Relaxed structures: Si2GeSn

One point defect at a time was put into Si2GeSn: Ge vacancy (next to 2 Ge and 2 Si); Si-on-Sn antisite (site 2 of 3). The perfect cell has 36 atoms. Its lattice was held, and the atoms relaxed.

Si2GeSn (Cm), relaxed in PBE (GPAW):
{"group": "Cm", "cell": {"a": 15.348, "b": 4.111, "c": 9.815, "beta": 105.88}, "sites": [["Ge", "2a", 0.2462, 0, 0.4219], ["Ge", "2a", 0.4035, 0.5, 0.7548], ["Ge", "2a", 0.416, 0, 0.9073], ["Si", "2a", 0.0274, 0, 0.6413], ["Si", "2a", 0.0969, 0, 0.2551], ["Si", "2a", 0.2141, 0.5, 0.9714], ["Si", "2a", 0.2614, 0.5, 0.5669], ["Si", "2a", 0.2987, 0, 0.0361], ["Si", "2a", 0.3586, 0, 0.2853], ["Sn", "2a", 0.0812, 0.5, 0.091], ["Sn", "2a", 0.1341, 0.5, 0.701], ["Sn", "2a", 0.4619, 0.5, 0.3679]]}

Si2GeSn (Cm), relaxed in LDA (CP2K):
{"group": "Cm", "cell": {"a": 14.99, "b": 4.015, "c": 9.586, "beta": 106.01}, "sites": [["Ge", "2a", 0.2466, 0, 0.423], ["Ge", "2a", 0.4042, 0.5, 0.7559], ["Ge", "2a", 0.4163, 0, 0.907], ["Si", "2a", 0.0273, 0, 0.641], ["Si", "2a", 0.097, 0, 0.255], ["Si", "2a", 0.2131, 0.5, 0.9705], ["Si", "2a", 0.2614, 0.5, 0.5679], ["Si", "2a", 0.2988, 0, 0.0349], ["Si", "2a", 0.3589, 0, 0.2863], ["Sn", "2a", 0.0811, 0.5, 0.0913], ["Sn", "2a", 0.1335, 0.5, 0.7001], ["Sn", "2a", 0.4618, 0.5, 0.3672]]}

A neutral Ge vacancy (next to 2 Ge and 2 Si) in Si2GeSn (Cm), 36-atom cell, relaxed in PBE (GPAW):
35
Lattice="-2.6955 0 9.4372 7.6738 -6.1658 0.0081 7.6738 6.1658 0.0081" pbc="T T T"
Si 12.197 -2.085 0.305
Si 4.46 0 0.335
Si 12.197 2.085 0.305
Sn 8.622 -4.104 0.853
Sn 8.703 0 0.863
Sn 8.622 4.104 0.853
Si 0.798 0 2.419
Si 8.52 -2.025 2.456
Si 8.52 2.025 2.456
Si 4.772 -4.081 2.669
Si 4.739 0 2.688
Si 4.772 4.081 2.669
Sn 6.136 -2.035 3.488
Sn 13.769 0 3.527
Sn 6.136 2.035 3.488
Ge 10.39 -2.059 4.042
Ge 2.65 0 3.979
Ge 10.39 2.059 4.042
Si 2.44 -2.02 5.377
Si 2.44 2.02 5.377
Si 10.582 0 5.514
Si 6.401 -2.007 6.071
Si 6.401 2.007 6.071
Si 13.423 0 6.166
Sn 7.664 -4.242 6.59
Sn 8.047 0 6.627
Sn 7.664 4.242 6.59
Ge 4.166 -2.059 7.139
Ge 4.166 2.059 7.139
Ge 3.952 -4.26 8.42
Ge 3.952 4.26 8.42
Ge 3.935 0 8.6
Si 0.623 -2.037 9.147
Si 0.623 2.037 9.147
Si 8.38 0 9.206

A neutral Si-on-Sn antisite (site 2 of 3) in Si2GeSn (Cm), 36-atom cell, relaxed in PBE (GPAW):
36
Lattice="-2.6955 0 9.4372 7.6738 -6.1658 0.0081 7.6738 6.1658 0.0081" pbc="T T T"
Si 12.147 -2.053 0.33
Si 4.486 0 0.343
Si 12.147 2.053 0.33
Sn 8.693 0 0.836
Sn 8.675 -4.117 0.868
Sn 8.675 4.117 0.868
Si 8.472 -2.052 2.403
Si 0.795 0 2.417
Si 8.472 2.052 2.403
Si 4.707 -4.12 2.711
Si 4.732 0 2.694
Si 4.707 4.12 2.711
Sn 6.101 -2.042 3.495
Sn 13.763 0 3.485
Sn 6.101 2.042 3.495
Ge 10.276 -2.04 4.024
Ge 2.644 0 3.983
Ge 10.276 2.04 4.024
Si 2.507 -2.048 5.362
Si 9.998 0 5.447
Si 2.507 2.048 5.362
Si 6.483 -1.919 6.095
Si -1.338 0 6.051
Si 6.483 1.919 6.095
Sn 7.847 -4.094 6.624
Si 7.838 0 6.644
Sn 7.847 4.094 6.624
Ge 4.219 -2.03 7.119
Ge 11.783 0 7.142
Ge 4.219 2.03 7.119
Ge 3.948 -4.096 8.563
Ge 3.935 0 8.573
Ge 3.948 4.096 8.563
Si 8.318 0 9.022
Si 0.664 -2.049 9.169
Si 0.664 2.049 9.169

A neutral Si-on-Sn antisite (site 2 of 3) in Si2GeSn (Cm), 36-atom cell, relaxed in LDA (CP2K):
36
Lattice="-2.643 0 9.214 7.4952 -6.0232 -0.0004 7.4952 6.0232 -0.0004" pbc="T T T"
Si 11.868 -2.003 0.299
Si 4.386 0 0.318
Si 11.868 2.003 0.299
Sn 8.47 -4.022 0.843
Sn 8.487 0 0.814
Sn 8.47 4.022 0.843
Si 8.276 -2.005 2.336
Si 8.276 2.005 2.336
Si 0.776 0 2.357
Si 4.598 -4.024 2.65
Si 4.624 0 2.633
Si 4.598 4.024 2.65
Sn 5.956 -1.996 3.395
Sn 13.438 0 3.38
Sn 5.956 1.996 3.395
Ge 10.039 -1.994 3.927
Ge 2.582 0 3.895
Ge 10.039 1.994 3.927
Si 2.437 -2 5.239
Si 2.437 2 5.239
Si 9.769 0 5.308
Si 6.314 -1.886 5.935
Si -1.311 0 5.903
Si 6.314 1.886 5.935
Sn 7.649 -3.999 6.45
Sn 7.649 3.999 6.45
Si 7.64 0 6.464
Ge 4.114 -1.987 6.956
Ge 11.514 0 6.968
Ge 4.114 1.987 6.956
Ge 3.852 -4.003 8.352
Ge 3.842 0 8.359
Ge 3.852 4.003 8.352
Si 8.104 0 8.796
Si 0.628 -2.003 8.94
Si 0.628 2.003 8.94
